Relaxed structures: NaTl

The amount of In in NaTl was varied, by putting it in place of one Tl atom in cells of 32, 16 and 8 atoms. In each cell the atoms and the lattice relaxed.

In substituting for Tl in NaTl (Fd-3m), 6.25% In, relaxed in PBEsol (VASP):
{"group": "F-43m", "cell": {"a": 14.933}, "sites": [["In", "4d", 0.25, 0.25, 0.75], ["Na", "4a", 0, 0, 0], ["Na", "4b", 0, 0, 0.5], ["Na", "16e", 0.1245, 0.1245, 0.8755], ["Na", "16e", 0.1249, 0.1249, 0.3751], ["Na", "24g", 0.0002, 0.25, 0.25], ["Tl", "4c", 0.25, 0.25, 0.25], ["Tl", "16e", 0.125, 0.125, 0.125], ["Tl", "16e", 0.1268, 0.1268, 0.6268], ["Tl", "24f", 0, 0, 0.2501]]}

In substituting for Tl in NaTl (Fd-3m), 12.5% In, relaxed in PBEsol (VASP):
{"group": "P-43m", "cell": {"a": 7.454}, "sites": [["In", "1b", 0.5, 0.5, 0.5], ["Na", "1a", 0, 0, 0], ["Na", "3c", 0, 0.5, 0.5], ["Na", "4e", 0.249, 0.249, 0.249], ["Tl", "3d", 0, 0, 0.5], ["Tl", "4e", 0.2532, 0.2532, 0.7468]]}

In substituting for Tl in NaTl (Fd-3m), 25% In, relaxed in PBEsol (VASP):
8
Lattice="0 -3.7566 -3.7566 0 -3.7566 3.7566 -7.2809 0 0" pbc="T T T"
Na -5.478 -1.878 -1.878
Tl -1.861 -1.878 -1.878
Na -3.64 -3.757 0
Tl 0 -3.757 0
In -3.64 0 0
Na 0 0 0
Tl -5.42 -1.878 1.878
Na -1.803 -1.878 1.878
